AgCu2Pt (P-6m2)

AgCu2Pt was modelled from AgCu2Al (P-6m2; itself made from Al by substitution) by replacing Al by Pt.

Method
The geometry is from r2SCAN (VASP, 500 eV cutoff) under symmetry constraints. Values from PBEsol (VASP) follow a separate relaxation.

Computing times, on virtual CPUs of a shared AMD EPYC server
Method | k-points | One run
r2SCAN (VASP) | 14×14×4 | 4 min on 1 CPU
PBEsol (VASP) | 14×14×4 | 49 s on 1 CPU
TPSS (VASP) | 14×14×4 | 6.8 min on 1 CPU
mBEEF (VASP) | 14×14×4 | 3 min on 2 CPUs
HSE06 (VASP) | 12×12×4 | 13 min on 16 CPUs
One run is the wall time to compute the 4-atom cell from scratch, at fixed geometry with those k-points, plus any analysis of its bands, orbitals and charges, which differs between methods. HSE06 (VASP) takes its exact exchange from every second k-point along each axis.

The thermal expansion is from quasi-harmonic theory to first order, for the perfect crystal. Against 74 measured crystals, r2SCAN's mean coefficient was typically 10% off, and one time in ten 30% or more. PBEsol's was no worse, at 9% and 21%. The phonons were computed in supercells, with k-meshes of their own and a smearing of 0.3 eV. The learned potential's expansion is only a rough guide: typically 10% off PBEsol's, and at times a third or more. A metal's electrons add a small part, which the learned potential leaves out. Against 8 measured crystals, r2SCAN and PBEsol were typically about a fifth too low across the c axis, and a tenth off along it. The c axis is each cell's own axis of highest symmetry.

Properties
Property | Method and value
Formation energy (eV/atom) | r2SCAN gives −0.011, PBEsol gives −0.007
Volume per atom (Å³) | r2SCAN gives 14.09, PBEsol gives 13.77
Mean linear thermal expansion coefficient at 300 K (10⁻⁶/K) | r2SCAN gives 14.6, PBEsol gives 13.1
Thermal expansion coefficient across the c axis at 300 K (10⁻⁶/K) | r2SCAN gives 13.4, PBEsol gives 11.5

It has no band gap in r2SCAN. It has none in HSE06 either.

Stability
At 0 K, r2SCAN finds no imaginary vibration at the zone centre.

Structure
The crystal is hexagonal (P-6m2). Its primitive cell in extended XYZ format, in Å:
4
Lattice="2.7281 0 0 -1.364 2.3626 0 0 0 8.7434" pbc="T T T"
Pt 0 0 0
Cu 0 1.575 2.144
Cu 0 1.575 6.599
Ag 0 0 4.372